Relaxed structures: BaTiO3

Biaxial strain was applied to BaTiO3 in the (001) plane. Positive strain is tensile. The atoms and the rest of the lattice relaxed, so that the only stress is the imposed one.

BaTiO3 (Pm-3m), -1.5% biaxial strain in the (001) plane, relaxed in PBEsol (GPAW):
{"group": "P4/mmm", "cell": {"a": 3.922, "c": 4.025}, "sites": [["Ba", "1d", 0.5, 0.5, 0.5], ["O", "1b", 0, 0, 0.5], ["O", "2f", 0, 0.5, 0], ["Ti", "1a", 0, 0, 0]]}

BaTiO3 (Pm-3m), -0.75% biaxial strain in the (001) plane, relaxed in PBEsol (GPAW):
{"group": "P4/mmm", "cell": {"a": 3.952, "c": 4.003}, "sites": [["Ba", "1d", 0.5, 0.5, 0.5], ["O", "1b", 0, 0, 0.5], ["O", "2f", 0, 0.5, 0], ["Ti", "1a", 0, 0, 0]]}

BaTiO3 (Pm-3m), +0.75% biaxial strain in the (001) plane, relaxed in PBEsol (GPAW):
{"group": "P4/mmm", "cell": {"a": 4.012, "c": 3.962}, "sites": [["Ba", "1d", 0.5, 0.5, 0.5], ["O", "1b", 0, 0, 0.5], ["O", "2f", 0, 0.5, 0], ["Ti", "1a", 0, 0, 0]]}

BaTiO3 (Pm-3m), +1.5% biaxial strain in the (001) plane, relaxed in PBEsol (GPAW):
{"group": "P4/mmm", "cell": {"a": 4.042, "c": 3.943}, "sites": [["Ba", "1d", 0.5, 0.5, 0.5], ["O", "1b", 0, 0, 0.5], ["O", "2f", 0, 0.5, 0], ["Ti", "1a", 0, 0, 0]]}

BaTiO3 (Pm-3m), +1.5% biaxial strain in the (001) plane, other dimensions held, relaxed in PBEsol (GPAW):
{"group": "P4/mmm", "cell": {"a": 4.042, "c": 3.982}, "sites": [["Ba", "1d", 0.5, 0.5, 0.5], ["O", "1b", 0, 0, 0.5], ["O", "2f", 0, 0.5, 0], ["Ti", "1a", 0, 0, 0]]}
